Relaxed structures: WMoSi4

One point defect at a time was put into WMoSi4: Mo vacancy; Si-on-Mo antisite. The perfect cell has 24 atoms. Its lattice was held, and the atoms relaxed.

WMoSi4 (P4/mmm), relaxed in PBE (VASP):
{"group": "P4/mmm", "cell": {"a": 3.223, "c": 7.87}, "sites": [["Mo", "1a", 0, 0, 0], ["Si", "2g", 0, 0, 0.3342], ["Si", "2h", 0.5, 0.5, 0.1644], ["W", "1d", 0.5, 0.5, 0.5]]}

A neutral Mo vacancy in WMoSi4 (P4/mmm), 24-atom cell, relaxed in PBE (VASP):
{"group": "I4/mmm", "cell": {"a": 6.447, "c": 15.74}, "sites": [["Mo", "2b", 0, 0, 0.5], ["Mo", "4c", 0, 0.5, 0], ["Si", "4e", 0, 0, 0.1677], ["Si", "4e", 0, 0, 0.3341], ["Si", "8g", 0, 0.5, 0.1662], ["Si", "16m", 0.2454, 0.2454, 0.0808], ["W", "8f", 0.25, 0.25, 0.25]]}

A neutral Si-on-Mo antisite in WMoSi4 (P4/mmm), 24-atom cell, relaxed in PBE (VASP):
{"group": "I4/mmm", "cell": {"a": 6.447, "c": 15.74}, "sites": [["Mo", "2b", 0, 0, 0.5], ["Mo", "4c", 0, 0.5, 0], ["Si", "2a", 0, 0, 0], ["Si", "4e", 0, 0, 0.1667], ["Si", "4e", 0, 0, 0.3327], ["Si", "8g", 0, 0.5, 0.167], ["Si", "16m", 0.2462, 0.2462, 0.4172], ["W", "8f", 0.25, 0.25, 0.25]]}
